Computed properties of Sc2AlSiGe (Imm2)

This crystal was derived from Hf2AlSi2 (Immm) by replacing 50% of the Si by Ge in an ordered pattern, then replacing Hf by Sc.

We optimised the atoms and lattice with plane-wave r2SCAN, keeping the symmetry. For comparison we relaxed it with the hybrid HSE06, PBEsol and the machine-learned potential PET-OMat-S.

Computing times, on virtual CPUs of a shared AMD EPYC server
Method | k-points | One run
r2SCAN | 11×11×11 | 89 s on 1 CPU
PBEsol | 11×11×11 | 82 s on 1 CPU
r2SCAN+SOC | 11×11×11 | 2.1 min on 2 CPUs
HSE06 | 9×9×9 | 72 s on 6 CPUs
PET-OMat-S | n/a | 1.2 s on 1 CPU
One run is the wall time to compute the 5-atom cell from scratch, at fixed geometry with those k-points, plus any analysis of its bands, orbitals and charges, which differs between methods.

HSE06 tends to make a metal's bands too wide and its moments too large, so a GGA is often nearer to measurement. The density of states is a broadened average over interpolated bands, and can be 20% or more from the value at the Fermi level itself.

Property | Method and value
Formation energy (eV/atom) | r2SCAN gives −0.736, HSE06 gives −0.741, PBEsol gives −0.742, PET-OMat-S gives −0.666
Volume per atom (Å³) | r2SCAN gives 17.96, HSE06 gives 17.97, PBEsol gives 17.62, PET-OMat-S gives 18.28
Bulk modulus (GPa) | HSE06 gives 99, PBEsol gives 100, PET-OMat-S gives 91
Density of states at E_F (states/eV per atom) | r2SCAN gives 0.46, HSE06 gives 0.40, PBEsol gives 0.50
Shear modulus (GPa) | HSE06 gives 59, PBEsol gives 65, PET-OMat-S gives 53
Debye temperature from elasticity (K) | HSE06 gives 483, PBEsol gives 504, PET-OMat-S gives 460
Highest phonon at Γ (cm⁻¹) | r2SCAN gives 388, HSE06 gives 389, PBEsol gives 392, PET-OMat-S gives 361

It has no band gap in r2SCAN, and the states at the Fermi level are mainly Sc d. It has none in HSE06 either.

At 0 K, r2SCAN finds no imaginary vibration at the zone centre.

The crystal is orthorhombic (Imm2). Its primitive cell in extended XYZ format, in Å:
5
Lattice="-1.9683 4.0382 2.8252 1.9683 -4.0382 2.8252 1.9683 4.0382 -2.8252" pbc="T T T"
Al 0 4.038 2.78
Ge 0 0 1.626
Si 0 0 4.042
Sc 0 2.343 0.014
Sc 0 5.733 0.014